Crystal record: Ba4LiAg3P4 (Imm2)

This crystal was modelled from BaAgP (P63/mmc) by replacing 25% of the Ag by Li in an ordered pattern.

How was it computed?
The geometry is from HSE06 (our DFT code, 420 eV cutoff) under symmetry constraints. Values from r2SCAN (our DFT code) and the machine-learned potential MACE-MPA-0 follow a separate relaxation.

Computing times, on virtual CPUs of a shared AMD EPYC server
Method | k-points | One run
HSE06 (our DFT code) | 4×4×4 | 1.9 min on 4 CPUs
r2SCAN (our DFT code) | 6×6×6 | 2.9 min on 1 CPU
SCAN0 (VASP) | 3×3×3 | not given
MACE-MPA-0 | n/a | under 1 s on 1 CPU
One run is the wall time to compute the 12-atom cell from scratch, at fixed geometry with those k-points, plus any analysis of its bands, orbitals and charges, which differs between methods. Semilocal runs correct the energies, forces and stresses of HSE06 (our DFT code) for a coarse k-mesh, and a single run's time leaves them out.

The formation energy's elemental references include orthorhombic P. The HSE06 k-mesh is coarse, which can put its gap about 0.05 eV off.

Where are the atoms?
The crystal is orthorhombic, Imm2 (No. 44), with a = 4.504 Å, b = 17.753 Å, c = 7.798 Å. Its sites are P 4d (0, 0.2521, 0.667), 2a (0, 0, 0.329), 2b (0, 1/2, 0.338); Li 2b (1/2, 0, 0.169); Ag 2a (0, 0, 0.666), 4d (0, 0.2495, 0.333); Ba 4d (0, 0.3761, 0.001), 4d (0, 0.1250, 0.999).

What does the calculation predict?
Property | HSE06 | r2SCAN | MACE-MPA-0
Band gap (eV) | 1.01 | 0.66 | n/a
Formation energy (eV/atom) | −0.898 | −0.944 | −0.787
Volume per atom (Å³) | 25.98 | 26.03 | 26.11
Bulk modulus (GPa) | n/a | n/a | 50

In HSE06 the gap is indirect. In GPAW, PBEsol gives a band gap of 0.20 eV (while in our DFT code it gives 0.28 eV). SCAN0 typically makes a semiconductor's gap 0.7 eV too wide. The hybrid SCAN0 in the program VASP disagrees on the band gap, giving 1.79 eV. Local-orbital PBEsol in the program CP2K disagrees on the band gap, giving 0.12 eV.

What is known of its stability?
At 0 K, HSE06 finds no imaginary vibration at the zone centre.